Trigonal BaS2O6 from first principles

BaS2O6 was modelled from CaS2O6 (R3) by replacing Ca by Ba.

r2SCAN+D3(BJ): meta-GGA DFT (our DFT code), gave the structure
HSE06+D3(BJ): hybrid DFT (our DFT code), relaxed for itself
rVV10: plane-wave DFT (our DFT code), relaxed for itself

Computing times, on virtual CPUs of a shared AMD EPYC server
Method | k-points | One run
r2SCAN+D3(BJ) (our DFT code) | 6×6×6 | 53 s on 1 CPU
r2SCAN+D3(BJ) (VASP) | 6×6×6 | not given
rVV10 (our DFT code) | 6×6×6 | 33 s on 1 CPU
r2SCAN (GPAW) | 6×6×6 | not given
SCAN+rVV10 (VASP) | 6×6×6 | not given
HSE06+D3(BJ) (our DFT code) | 3×3×3 | 56 s on 1 CPU
DD-r2SCANH+SOC (our DFT code) | 3×3×3 | 3.4 min on 2 CPUs
One run is the wall time to compute the 9-atom cell from scratch, at fixed geometry with those k-points, plus any analysis of its bands, orbitals and charges, which differs between methods. One run of DD-r2SCANH+SOC (our DFT code) leaves out the run for its permittivity. Semilocal runs correct the energies, forces and stresses of HSE06+D3(BJ) (our DFT code) for a coarse k-mesh, and a single run's time leaves them out.

The formation energy's elemental references include the S8 molecule. HSE06+D3(BJ) (our DFT code): In tests on layered crystals, this functional made a layer's own lattice about 1% too small, and put the layers about 3% too close. The HSE06+D3(BJ) k-mesh is coarse, which can put its gap about 0.05 eV off.

Property | r2SCAN+D3(BJ) | HSE06+D3(BJ) | rVV10
Band gap (eV) | 6.00 | 6.90 | 4.92
Formation energy (eV/atom) | −1.909 | −1.875 | −1.796
Volume per atom (Å³) | 19.42 | 19.43 | 19.63
Bulk modulus (GPa) | n/a | 9 | 7
Harmonic-mean electron mass (m_e) | 0.862 | 0.805 | 1.157
Harmonic-mean hole mass (m_e) | 1.89 | 1.87 | 1.78

In r2SCAN+D3(BJ) the gap is indirect; the valence edge is mainly O p. In VASP, r2SCAN+D3(BJ) gives a volume per atom of 18.88 Å³. The hybrid DD-r2SCANH+SOC in our DFT code disagrees on the band gap, giving 9.43 eV. Local-orbital optB88-vdW in the program SIESTA has no result, as its relaxation didn't settle in 14 steps.

At 0 K, r2SCAN+D3(BJ) finds no imaginary vibration at the zone centre, though the machine-learned potential SevenNet-0+D3(BJ) finds a vibration that is very soft or unstable.

The crystal is trigonal (R3). Its primitive cell in extended XYZ format, in Å:
9
Lattice="3.1024 1.7912 5.2412 -3.1024 1.7912 5.2412 0 -3.5824 5.2412" pbc="T T T"
O -0.81 -1.162 9.067
O -0.601 1.283 9.067
O 1.411 -0.121 9.067
O 1.024 -0.976 11.919
O -1.357 -0.399 11.919
O 0.333 1.374 11.919
S 0 0 11.556
S 0 0 9.412
Ba 0 0 15.624